Relaxed structures: Y5Ge3

One point defect at a time was put into Y5Ge3: Ge vacancy (9-fold site); H interstitial; C interstitial. The perfect cell has 32 atoms. Its lattice was held, and the atoms relaxed.

Y5Ge3 (Fmmm), relaxed in r2SCAN:
{"group": "Fmmm", "cell": {"a": 10.998, "b": 10.998, "c": 13.319}, "sites": [["Ge", "8f", 0.25, 0.25, 0.25], ["Ge", "8g", 0.1446, 0, 0], ["Ge", "8h", 0, 0.1445, 0.5], ["Y", "8e", 0.25, 0.25, 0], ["Y", "16m", 0, 0.1595, 0.1444], ["Y", "16n", 0.1597, 0, 0.3556]]}

Y5Ge3 (Fmmm), relaxed in PBEsol:
{"group": "Fmmm", "cell": {"a": 10.769, "b": 10.769, "c": 13.304}, "sites": [["Ge", "8f", 0.25, 0.25, 0.25], ["Ge", "8g", 0.137, 0, 0], ["Ge", "8h", 0, 0.1372, 0.5], ["Y", "8e", 0.25, 0.25, 0], ["Y", "16m", 0, 0.1642, 0.1456], ["Y", "16n", 0.1641, 0, 0.3545]]}

A neutral Ge vacancy (9-fold site) in Y5Ge3 (Fmmm), 32-atom cell, relaxed in r2SCAN:
{"group": "Cmm2", "cell": {"a": 10.998, "b": 13.319, "c": 10.998}, "sites": [["Ge", "2a", 0, 0, 0.6052], ["Ge", "2a", 0, 0, 0.895], ["Ge", "2b", 0, 0.5, 0.3906], ["Ge", "4c", 0.25, 0.25, 0.4981], ["Ge", "4c", 0.25, 0.25, 0.9993], ["Ge", "4d", 0.1455, 0.5, 0.7507], ["Ge", "4d", 0.1478, 0, 0.2475], ["Y", "4d", 0.2495, 0, 0.5008], ["Y", "4d", 0.25, 0.5, 0.9991], ["Y", "4e", 0, 0.1437, 0.4079], ["Y", "4e", 0, 0.1464, 0.0894], ["Y", "4e", 0, 0.3556, 0.5908], ["Y", "4e", 0, 0.3562, 0.907], ["Y", "8f", 0.157, 0.3545, 0.2523], ["Y", "8f", 0.159, 0.145, 0.7514]]}

A neutral Ge vacancy (9-fold site) in Y5Ge3 (Fmmm), 32-atom cell, relaxed in PBEsol:
{"group": "Cmm2", "cell": {"a": 10.769, "b": 13.304, "c": 10.769}, "sites": [["Ge", "2a", 0, 0, 0.6131], ["Ge", "2a", 0, 0, 0.8896], ["Ge", "2b", 0, 0.5, 0.3872], ["Ge", "4c", 0.25, 0.25, 0.4994], ["Ge", "4c", 0.25, 0.25, 0.9988], ["Ge", "4d", 0.1354, 0.5, 0.7497], ["Ge", "4d", 0.142, 0, 0.2474], ["Y", "4d", 0.245, 0.5, 0.0006], ["Y", "4d", 0.2493, 0, 0.5005], ["Y", "4e", 0, 0.144, 0.4114], ["Y", "4e", 0, 0.1463, 0.0857], ["Y", "4e", 0, 0.3507, 0.9071], ["Y", "4e", 0, 0.3524, 0.5864], ["Y", "8f", 0.1595, 0.3538, 0.2534], ["Y", "8f", 0.1645, 0.145, 0.7523]]}

A neutral H interstitial in Y5Ge3 (Fmmm), 32-atom cell, relaxed in r2SCAN:
{"group": "Amm2", "cell": {"a": 10.998, "b": 10.998, "c": 13.319}, "sites": [["Ge", "4c", 0.1438, 0, 0.2455], ["Ge", "4c", 0.3551, 0, 0.7452], ["Ge", "4d", 0, 0.1451, 0.7463], ["Ge", "4e", 0.5, 0.1432, 0.2468], ["Ge", "8f", 0.2521, 0.2487, 0.496], ["H", "2b", 0.5, 0, 0.4962], ["Y", "4c", 0.158, 0, 0.6022], ["Y", "4c", 0.1598, 0, 0.8903], ["Y", "4c", 0.3397, 0, 0.391], ["Y", "4c", 0.3406, 0, 0.1022], ["Y", "4d", 0, 0.1594, 0.3903], ["Y", "4d", 0, 0.1597, 0.1013], ["Y", "4e", 0.5, 0.1579, 0.889], ["Y", "4e", 0.5, 0.1603, 0.6014], ["Y", "8f", 0.2501, 0.2497, 0.2459]]}

A neutral H interstitial in Y5Ge3 (Fmmm), 32-atom cell, relaxed in PBEsol:
{"group": "Amm2", "cell": {"a": 10.769, "b": 10.769, "c": 13.304}, "sites": [["Ge", "4c", 0.1368, 0, 0.2458], ["Ge", "4c", 0.3623, 0, 0.7453], ["Ge", "4d", 0, 0.1378, 0.7462], ["Ge", "4e", 0.5, 0.1365, 0.2464], ["Ge", "8f", 0.2515, 0.2493, 0.496], ["H", "2b", 0.5, 0, 0.4962], ["Y", "4c", 0.1621, 0, 0.601], ["Y", "4c", 0.1642, 0, 0.8914], ["Y", "4c", 0.3361, 0, 0.393], ["Y", "4c", 0.3361, 0, 0.1012], ["Y", "4d", 0, 0.164, 0.3916], ["Y", "4d", 0, 0.1641, 0.1003], ["Y", "4e", 0.5, 0.1621, 0.8899], ["Y", "4e", 0.5, 0.1642, 0.5992], ["Y", "8f", 0.2499, 0.2497, 0.246]]}

A neutral C interstitial in Y5Ge3 (Fmmm), 32-atom cell, relaxed in r2SCAN:
33
Lattice="-3.8885 3.8885 6.6594 3.8885 -3.8885 6.6594 7.777 7.777 0" pbc="T T T"
Y 0.039 0.079 0.105
C 3.927 3.968 1.835
Y 2.84 1.649 1.873
Y 5.014 6.286 1.874
Ge 0.039 0.079 3.353
Ge 3.927 3.968 3.789
Y 5.132 1.305 4.746
Y 2.722 6.63 4.746
Y 2.612 -1.172 4.754
Y 1.246 2.597 4.812
Y 6.608 5.338 4.812
Y 5.243 9.107 4.754
Ge 5.021 -1.083 6.521
Ge 6.705 2.897 6.548
Ge 1.149 5.038 6.548
Ge 2.834 9.018 6.521
Ge -1.087 2.868 6.712
Y 3.927 3.968 6.746
Ge 8.941 5.067 6.712
Ge 2.825 1.175 6.753
Ge 5.029 6.76 6.753
Y 0.039 0.079 6.926
Y 5.496 1.153 8.517
Y 2.358 6.782 8.517
Y 2.781 -1.198 8.585
Y 1.286 2.845 8.597
Y 6.568 5.091 8.597
Y 5.074 9.133 8.585
Ge 3.927 3.968 9.871
Ge 0.039 0.079 10.018
Y 2.66 1.216 11.31
Y 5.194 6.719 11.31
Y 3.927 3.968 12.941

A neutral C interstitial in Y5Ge3 (Fmmm), 32-atom cell, relaxed in PBEsol:
33
Lattice="-3.8075 3.8075 6.6518 3.8075 -3.8075 6.6518 7.6151 7.6151 0" pbc="T T T"
Y 0.038 0.077 0.16
C 3.845 3.885 1.841
Y 2.754 1.611 1.897
Y 4.937 6.159 1.897
Ge 0.038 0.077 3.341
Ge 3.845 3.885 3.796
Y 2.548 -1.19 4.74
Y 5.079 1.294 4.711
Y 2.612 6.476 4.711
Y 5.143 8.96 4.74
Y 1.242 2.521 4.777
Y 6.449 5.249 4.777
Ge 4.856 -0.999 6.552
Ge 6.625 2.892 6.551
Ge 1.066 4.878 6.551
Ge 2.835 8.769 6.552
Ge 2.83 1.096 6.71
Ge -1.009 2.872 6.696
Y 3.845 3.885 6.725
Ge 8.7 4.898 6.696
Ge 4.861 6.674 6.71
Y 0.038 0.077 6.848
Y 5.37 1.172 8.517
Y 2.32 6.598 8.517
Y 2.65 -1.186 8.606
Y 1.297 2.722 8.596
Y 6.394 5.048 8.596
Y 5.041 8.956 8.606
Ge 3.845 3.885 9.865
Ge 0.038 0.077 9.973
Y 2.557 1.23 11.3
Y 5.134 6.54 11.3
Y 3.845 3.885 12.94
